Relaxed structures: HfWO4

Films of HfWO4 with (100) faces were cut to different thicknesses. Each has the bulk's composition, and bare surfaces. Indices refer to the conventional cell of the ordered crystal (Cmmm). On the tetragonal axes of the simpler crystal in which Hf and W aren't told apart, (100) is of the type {110}. The in-plane lattice was held at the bulk's, and all atoms relaxed.

The (100) surface of HfWO4 (Cmmm), 6.8 Å film, relaxed in PBEsol (VASP):
12
Lattice="6.9468 0 0 0 3.0171 0 0 0 19.1525" pbc="T T F"
O 3.473 1.509 6.318
Hf 3.473 0 7.495
O 1.285 0 7.664
O 5.661 0 7.664
W 0 1.509 8.179
O 3.473 1.509 9.107
O 0 1.509 10.045
W 3.473 1.509 10.974
O 2.188 0 11.489
O 4.759 0 11.489
Hf 0 0 11.658
O 0 1.509 12.834

The (100) surface of HfWO4 (Cmmm), 10.1 Å film, relaxed in PBEsol (VASP):
18
Lattice="6.9468 0 0 0 3.0171 0 0 0 22.5352" pbc="T T F"
O 3.473 1.509 6.513
O 1.291 0 7.545
O 5.656 0 7.545
Hf 3.473 0 7.694
W 0 1.509 7.947
O 3.473 1.509 9.313
O 0 1.509 9.815
Hf 0 0 11.268
O 2.067 0 11.268
O 4.88 0 11.268
W 3.473 1.509 11.268
O 0 1.509 12.72
O 3.473 1.509 13.222
W 0 1.509 14.588
Hf 3.473 0 14.841
O 1.291 0 14.99
O 5.656 0 14.99
O 3.473 1.509 16.022

The (100) surface of HfWO4 (Cmmm), 13.5 Å film, relaxed in PBEsol (VASP):
24
Lattice="6.9468 0 0 0 3.0171 0 0 0 25.918" pbc="T T F"
O 3.473 1.509 6.335
Hf 3.473 0 7.518
O 1.275 0 7.601
O 5.672 0 7.601
W 0 1.509 8.098
O 3.473 1.509 9.111
O 0 1.509 9.983
W 3.473 1.509 11.022
O 2.088 0 11.291
O 4.859 0 11.291
Hf 0 0 11.479
O 0 1.509 12.779
O 3.473 1.509 13.139
Hf 3.473 0 14.439
O 1.385 0 14.627
O 5.561 0 14.627
W 0 1.509 14.896
O 3.473 1.509 15.935
O 0 1.509 16.807
W 3.473 1.509 17.82
O 2.198 0 18.317
O 4.748 0 18.317
Hf 0 0 18.4
O 0 1.509 19.583
